Relaxed structures: Ge18Si23P

A second P atom was put on Si sites at different distances from the first, in P-doped Ge3Si4. All runs used one cell of 42 atoms, in which the atoms and the lattice relaxed.

Ge18Si23P (Cm), spin-polarized, relaxed in PBEsol:
{"group": "Cm", "cell": {"a": 6.781, "b": 11.735, "c": 22.316, "beta": 95.75}, "sites": [["Ge", "2a", 0.0001, 0.5, 0.4952], ["Ge", "2a", 0.0363, 0.5, 0.6055], ["Ge", "2a", 0.2146, 0, 0.6435], ["Ge", "2a", 0.2512, 0, 0.7542], ["Ge", "2a", 0.3215, 0.5, 0.4565], ["Ge", "2a", 0.4663, 0.5, 0.8987], ["Ge", "4b", 0.035, 0.1672, 0.6054], ["Ge", "4b", 0.2151, 0.3334, 0.6443], ["Ge", "4b", 0.2516, 0.3334, 0.7546], ["Ge", "4b", 0.3179, 0.1654, 0.4566], ["Ge", "4b", 0.4659, 0.1666, 0.8982], ["Ge", "4b", 0.4979, 0.3327, 0.4952], ["P", "2a", 0.1057, 0, 0.3176], ["Si", "2a", 0.0708, 0, 0.213], ["Si", "2a", 0.1442, 0.5, 0.9345], ["Si", "2a", 0.1793, 0.5, 0.0403], ["Si", "2a", 0.282, 0.5, 0.3488], ["Si", "2a", 0.3558, 0, 0.0738], ["Si", "2a", 0.3934, 0, 0.1798], ["Si", "2a", 0.4303, 0.5, 0.7905], ["Si", "4b", 0.0704, 0.3332, 0.2112], ["Si", "4b", 0.1051, 0.3329, 0.316], ["Si", "4b", 0.145, 0.167, 0.9345], ["Si", "4b", 0.1803, 0.1671, 0.0403], ["Si", "4b", 0.2833, 0.1666, 0.349], ["Si", "4b", 0.3588, 0.3343, 0.0738], ["Si", "4b", 0.393, 0.3333, 0.1798], ["Si", "4b", 0.43, 0.1665, 0.7902]]}

Ge9Si11P (Cm), close pair, relaxed in PBEsol:
{"group": "Cm", "cell": {"a": 6.722, "b": 11.638, "c": 22.757, "beta": 95.73}, "sites": [["Ge", "2a", 0.0028, 0.5, 0.5002], ["Ge", "2a", 0.0351, 0, 0.1047], ["Ge", "2a", 0.1831, 0, 0.5388], ["Ge", "2a", 0.248, 0.5, 0.245], ["Ge", "2a", 0.2843, 0.5, 0.353], ["Ge", "2a", 0.4658, 0, 0.3922], ["Ge", "4b", 0.0344, 0.3332, 0.1037], ["Ge", "4b", 0.179, 0.332, 0.5389], ["Ge", "4b", 0.2487, 0.1668, 0.2458], ["Ge", "4b", 0.285, 0.1668, 0.3541], ["Ge", "4b", 0.4639, 0.334, 0.3923], ["Ge", "4b", 0.4996, 0.3343, 0.5002], ["P", "2a", 0.3921, 0.5, 0.6724], ["P", "2a", 0.4324, 0.5, 0.801], ["Si", "2a", 0.0704, 0, 0.2103], ["Si", "2a", 0.113, 0.5, 0.8272], ["Si", "2a", 0.1406, 0.5, 0.9306], ["Si", "2a", 0.2094, 0, 0.6441], ["Si", "2a", 0.319, 0, 0.9642], ["Si", "2a", 0.3546, 0, 0.0679], ["Si", "4b", 0.0695, 0.3331, 0.2096], ["Si", "4b", 0.106, 0.1643, 0.827], ["Si", "4b", 0.1439, 0.1677, 0.9305], ["Si", "4b", 0.2185, 0.3364, 0.6443], ["Si", "4b", 0.3216, 0.3342, 0.9641], ["Si", "4b", 0.3562, 0.334, 0.0679], ["Si", "4b", 0.3948, 0.1666, 0.6826], ["Si", "4b", 0.4287, 0.1666, 0.7882]]}

Ge9Si11P (Cm), middle pair, relaxed in PBEsol:
{"group": "Cm", "cell": {"a": 6.774, "b": 11.744, "c": 22.212, "beta": 96.02}, "sites": [["Ge", "2a", 0.0021, 0.5, 0.5061], ["Ge", "2a", 0.0326, 0, 0.1001], ["Ge", "2a", 0.1797, 0, 0.5444], ["Ge", "2a", 0.248, 0.5, 0.2449], ["Ge", "2a", 0.2855, 0.5, 0.3563], ["Ge", "2a", 0.4651, 0, 0.3952], ["Ge", "4b", 0.0037, 0.1673, 0.5053], ["Ge", "4b", 0.0314, 0.3327, 0.1005], ["Ge", "4b", 0.1848, 0.334, 0.5444], ["Ge", "4b", 0.248, 0.1665, 0.2449], ["Ge", "4b", 0.2857, 0.1664, 0.3559], ["Ge", "4b", 0.4657, 0.3329, 0.3946], ["P", "2a", 0.1054, 0.5, 0.8188], ["P", "2a", 0.3931, 0.5, 0.684], ["Si", "2a", 0.0692, 0, 0.2087], ["Si", "2a", 0.1407, 0.5, 0.924], ["Si", "2a", 0.2177, 0, 0.6529], ["Si", "2a", 0.3185, 0, 0.958], ["Si", "2a", 0.3553, 0, 0.0643], ["Si", "2a", 0.433, 0.5, 0.7886], ["Si", "4b", 0.0689, 0.3331, 0.209], ["Si", "4b", 0.1084, 0.1668, 0.821], ["Si", "4b", 0.1394, 0.1657, 0.9264], ["Si", "4b", 0.2194, 0.3326, 0.6527], ["Si", "4b", 0.3169, 0.333, 0.9578], ["Si", "4b", 0.3515, 0.3341, 0.0641], ["Si", "4b", 0.3975, 0.1656, 0.6852], ["Si", "4b", 0.4308, 0.1664, 0.7901]]}

Ge9Si11P (P1), far pair, relaxed in PBEsol:
42
Lattice="0.0102 -6.7761 0.0051 -5.8806 3.3969 -0.0102 1.9309 -1.1152 -22.0512" pbc="T T T"
Si -0.02 -6.752 -21.115
Si -1.981 -3.37 -21.123
Si -3.955 0.021 -21.129
Si -3.93 -2.241 -20.39
Si -0.028 -2.227 -20.386
Si -2.004 1.142 -20.394
Si -1.98 -5.623 -18.045
Si -0.022 -2.253 -18.04
Si -3.944 -2.235 -18.044
Si -0.021 -4.505 -17.375
P -1.978 -1.116 -17.424
Si -3.931 -4.496 -17.334
Si -0.009 -4.505 -15.079
Si -1.98 -1.116 -15.14
P -3.933 -4.496 -15.049
Si -0.007 -6.759 -14.414
Si -1.968 -3.377 -14.421
Si -3.931 0.011 -14.42
Ge -1.98 -3.371 -12.028
Ge -3.914 0.021 -12.028
Ge -0.011 -0.008 -12.026
Ge -1.951 -5.633 -11.167
Ge -0.009 -2.261 -11.17
Ge -3.931 -2.242 -11.172
Ge -1.952 -5.636 -8.721
Ge -0.007 -2.26 -8.723
Ge -3.925 -2.245 -8.726
Ge 0.001 -4.513 -7.854
Ge -1.963 -1.121 -7.872
Ge -3.928 2.268 -7.881
Ge 0.001 -4.513 -5.403
Ge -1.964 -1.121 -5.418
Ge -3.929 2.268 -5.426
Si -1.961 -3.381 -4.625
Si -3.921 0.011 -4.62
Si -0.006 0.002 -4.617
Ge -1.962 -3.382 -2.229
Ge -3.923 0.01 -2.219
Ge -0.007 0.003 -2.218
Si -1.954 -5.636 -1.415
Si -3.916 -2.252 -1.421
Si -0.007 -2.258 -1.417
